Relaxed structures: Cu3PSe4

One point defect at a time was put into Cu3PSe4: Se-on-P antisite; Se vacancy. The perfect cell has 32 atoms. Its lattice was held, and the atoms relaxed.

Cu3PSe4 (P-43m), relaxed in PBEsol (VASP):
{"group": "P-43m", "cell": {"a": 5.447}, "sites": [["Cu", "3c", 0, 0.5, 0.5], ["P", "1a", 0, 0, 0], ["Se", "4e", 0.2486, 0.2486, 0.2486]]}

A neutral Se-on-P antisite in Cu3PSe4 (P-43m), 32-atom cell, relaxed in r2SCAN (VASP):
{"group": "I-43m", "cell": {"a": 10.951}, "sites": [["Cu", "24g", 0.0006, 0.2521, 0.2521], ["P", "6b", 0, 0, 0.5], ["Se", "2a", 0, 0, 0], ["Se", "8c", 0.1366, 0.1366, 0.1366], ["Se", "24g", 0.1215, 0.1215, 0.6224]]}

A neutral Se-on-P antisite in Cu3PSe4 (P-43m), 32-atom cell, relaxed in PBEsol (VASP):
{"group": "I-43m", "cell": {"a": 10.895}, "sites": [["Cu", "24g", 0.0001, 0.252, 0.748], ["P", "6b", 0, 0, 0.5], ["Se", "2a", 0, 0, 0], ["Se", "8c", 0.1366, 0.1366, 0.1366], ["Se", "24g", 0.1233, 0.1233, 0.624]]}

A neutral Se vacancy in Cu3PSe4 (P-43m), 32-atom cell, relaxed in r2SCAN (VASP):
{"group": "R3m", "cell": {"a": 15.487, "c": 9.484}, "sites": [["Cu", "9b", 0.1047, 0.2095, 0.1444], ["Cu", "9b", 0.1679, 0.084, 0.8348], ["Cu", "18c", 0.085, 0.4132, 0.1781], ["P", "3a", 0, 0, 0.4839], ["P", "9b", 0.1675, 0.335, 0.8263], ["Se", "9b", 0.0011, 0.5005, 0.2514], ["Se", "9b", 0.0864, 0.1728, 0.9065], ["Se", "9b", 0.1581, 0.0791, 0.586], ["Se", "18c", 0.0881, 0.4167, 0.9246]]}

A neutral Se vacancy in Cu3PSe4 (P-43m), 32-atom cell, relaxed in PBEsol (VASP):
{"group": "R3m", "cell": {"a": 15.408, "c": 9.435}, "sites": [["Cu", "9b", 0.1075, 0.2149, 0.1426], ["Cu", "9b", 0.1682, 0.0841, 0.8362], ["Cu", "18c", 0.0853, 0.4125, 0.1794], ["P", "3a", 0, 0, 0.4826], ["P", "9b", 0.1674, 0.3348, 0.8238], ["Se", "9b", 0.0026, 0.5013, 0.2447], ["Se", "9b", 0.0857, 0.1715, 0.9071], ["Se", "9b", 0.1585, 0.0792, 0.5874], ["Se", "18c", 0.0875, 0.4171, 0.9274]]}
